Relaxed structures: TiV2NbO8

Biaxial strain was applied to TiV2NbO8 in the (001) plane. Positive strain is tensile. Indices refer to the conventional cell of the ordered crystal (Cmmm). The atoms and the rest of the lattice relaxed, so that the only stress is the imposed one.

TiV2NbO8 (Cmmm), -0.5% biaxial strain in the (001) plane, spin-polarized, relaxed in PBEsol (VASP):
{"group": "Cmmm", "cell": {"a": 6.481, "b": 6.502, "c": 5.889}, "sites": [["Nb", "2c", 0, 0.5, 0.5], ["O", "4g", 0.1991, 0, 0], ["O", "4h", 0.1909, 0, 0.5], ["O", "8n", 0, 0.3005, 0.2476], ["Ti", "2b", 0, 0.5, 0], ["V", "4k", 0, 0, 0.2386]]}

TiV2NbO8 (Cmmm), -1% biaxial strain in the (001) plane, spin-polarized, relaxed in PBEsol (VASP):
{"group": "Cmmm", "cell": {"a": 6.448, "b": 6.469, "c": 5.912}, "sites": [["Nb", "2c", 0, 0.5, 0.5], ["O", "4g", 0.1991, 0, 0], ["O", "4h", 0.1906, 0, 0.5], ["O", "8n", 0, 0.3006, 0.2476], ["Ti", "2b", 0, 0.5, 0], ["V", "4k", 0, 0, 0.2385]]}

TiV2NbO8 (Cmmm), -1.5% biaxial strain in the (001) plane, spin-polarized, relaxed in PBEsol (VASP):
{"group": "Cmmm", "cell": {"a": 6.416, "b": 6.437, "c": 5.935}, "sites": [["Nb", "2c", 0, 0.5, 0.5], ["O", "4g", 0.199, 0, 0], ["O", "4h", 0.1902, 0, 0.5], ["O", "8n", 0, 0.3006, 0.2476], ["Ti", "2b", 0, 0.5, 0], ["V", "4k", 0, 0, 0.2385]]}

TiV2NbO8 (Cmmm), -1.5% biaxial strain in the (001) plane, other dimensions held, spin-polarized, relaxed in PBEsol (VASP):
{"group": "Cmmm", "cell": {"a": 6.416, "b": 6.437, "c": 5.868}, "sites": [["Nb", "2c", 0, 0.5, 0.5], ["O", "4g", 0.1997, 0, 0], ["O", "4h", 0.1906, 0, 0.5], ["O", "8n", 0, 0.2996, 0.2473], ["Ti", "2b", 0, 0.5, 0], ["V", "4k", 0, 0, 0.2385]]}
